Relaxed structures: Hf3Zr3CN3

One point defect at a time was put into Hf3Zr3CN3: Hf-on-Zr antisite (next to 2 C and 4 N); Hf vacancy (site 3 of 3). The perfect cell has 30 atoms. Its lattice was held, and the atoms relaxed.

A neutral Hf-on-Zr antisite (next to 2 C and 4 N) in Hf3Zr3CN3 (P1), 30-atom cell, relaxed in r2SCAN:
30
Lattice="-0.1393 -3.2787 5.5844 -7.9144 1.639 -0.6925 0.1388 -6.5577 -5.5846" pbc="T T T"
N -3.897 -6.556 -4.31
N -1.116 -6.557 -4.263
Zr -5.178 -4.918 -3.394
Hf 0.022 -4.918 -3.271
Zr -2.599 -6.559 -2.412
Zr -2.598 -3.277 -2.41
C -3.994 -8.209 -1.5
C -4.006 -4.918 -1.491
C -3.994 -1.629 -1.499
N -1.186 -8.214 -1.423
N -1.176 -4.918 -1.412
N -1.187 -1.623 -1.423
Zr -5.252 -6.563 -0.58
Zr -5.251 -3.273 -0.572
Zr -5.253 -0.001 -0.579
Hf -0.042 -6.561 -0.491
Hf -0.046 -3.275 -0.485
Hf -2.672 -8.199 0.386
Hf -2.671 -4.919 0.387
Hf -2.672 -1.636 0.388
N -4.034 -6.559 1.273
N -1.254 -6.559 1.32
N -4.02 -3.279 1.29
N -1.263 -3.279 1.34
Zr -5.317 -4.918 2.19
Zr -5.316 -1.641 2.189
Hf -0.116 -4.921 2.31
Hf -0.119 -1.638 2.311
Hf -2.746 -3.279 3.174
Hf -0.179 -3.28 5.097

A neutral Hf-on-Zr antisite (next to 2 C and 4 N) in Hf3Zr3CN3 (P1), 30-atom cell, relaxed in PBEsol:
30
Lattice="-0.1535 -3.2589 5.5427 -7.8402 1.6294 -0.6652 0.1534 -6.518 -5.5428" pbc="T T T"
N -3.852 -6.517 -4.271
N -1.097 -6.517 -4.213
Zr -5.115 -4.888 -3.375
Hf 0.028 -4.889 -3.232
Zr -2.56 -6.519 -2.386
Zr -2.56 -3.258 -2.385
C -3.953 -8.157 -1.486
C -3.963 -4.888 -1.478
C -3.952 -1.621 -1.485
N -1.18 -8.163 -1.398
N -1.17 -4.889 -1.388
N -1.181 -1.615 -1.398
Zr -5.201 -6.522 -0.581
Zr -5.201 -3.253 -0.575
Zr -5.203 0 -0.58
Hf -0.04 -6.522 -0.472
Hf -0.045 -3.255 -0.466
Hf -2.643 -8.15 0.393
Hf -2.642 -4.89 0.394
Hf -2.643 -1.626 0.395
N -4.004 -6.52 1.271
N -1.249 -6.52 1.328
N -3.992 -3.259 1.284
N -1.258 -3.259 1.345
Zr -5.268 -4.888 2.167
Zr -5.269 -1.629 2.167
Hf -0.125 -4.891 2.307
Hf -0.127 -1.628 2.308
Hf -2.721 -3.259 3.158
Hf -0.192 -3.26 5.074

A neutral Hf vacancy (site 3 of 3) in Hf3Zr3CN3 (P1), 30-atom cell, relaxed in r2SCAN:
29
Lattice="-0.1393 -3.2787 5.5844 -7.9144 1.639 -0.6925 0.1388 -6.5577 -5.5846" pbc="T T T"
N -3.962 -6.551 -4.324
N -1.194 -6.468 -4.297
Zr -5.122 -4.905 -3.372
Hf 0.009 -4.916 -3.317
Zr -2.565 -6.587 -2.422
Zr -2.598 -3.279 -2.403
C -3.999 -8.19 -1.502
C -3.989 -4.919 -1.503
C -3.949 -1.639 -1.488
N -1.152 -4.947 -1.437
N -1.097 -1.604 -1.382
N -1.233 -8.199 -1.334
Zr -5.256 -6.561 -0.565
Zr -5.262 -3.266 -0.586
Zr -5.181 -0.008 -0.64
Hf -0.059 -6.617 -0.497
Hf -0.089 -3.31 -0.455
Hf -2.714 -8.173 0.393
Hf -2.694 -4.938 0.375
Hf -2.63 -1.642 0.421
N -4.044 -6.556 1.304
N -1.253 -6.552 1.335
N -1.297 -3.376 1.277
N -4.038 -3.282 1.27
Zr -5.313 -4.914 2.199
Zr -5.241 -1.662 2.181
Hf -0.139 -4.923 2.277
Zr -2.694 -3.249 3.154
Hf -0.254 -3.2 5.15

A neutral Hf vacancy (site 3 of 3) in Hf3Zr3CN3 (P1), 30-atom cell, relaxed in PBEsol:
29
Lattice="-0.1535 -3.2589 5.5427 -7.8402 1.6294 -0.6652 0.1534 -6.518 -5.5428" pbc="T T T"
N -3.904 -6.514 -4.282
N -1.161 -6.445 -4.245
Zr -5.074 -4.88 -3.346
Hf 0.016 -4.896 -3.28
Zr -2.529 -6.542 -2.395
Zr -2.557 -3.26 -2.377
C -3.955 -8.142 -1.487
C -3.947 -4.893 -1.487
C -3.906 -1.627 -1.471
N -1.152 -4.909 -1.41
N -1.103 -1.601 -1.367
N -1.223 -8.147 -1.329
Zr -5.2 -6.52 -0.557
Zr -5.208 -3.249 -0.587
Zr -5.14 -0.009 -0.634
Hf -0.055 -6.578 -0.487
Hf -0.086 -3.285 -0.439
Hf -2.687 -8.123 0.405
Hf -2.665 -4.908 0.383
Hf -2.599 -1.631 0.428
N -4.015 -6.518 1.303
N -1.252 -6.511 1.335
N -4.006 -3.26 1.271
N -1.287 -3.336 1.29
Zr -5.266 -4.885 2.184
Zr -5.207 -1.648 2.163
Hf -0.15 -4.886 2.275
Zr -2.674 -3.232 3.143
Hf -0.262 -3.184 5.112
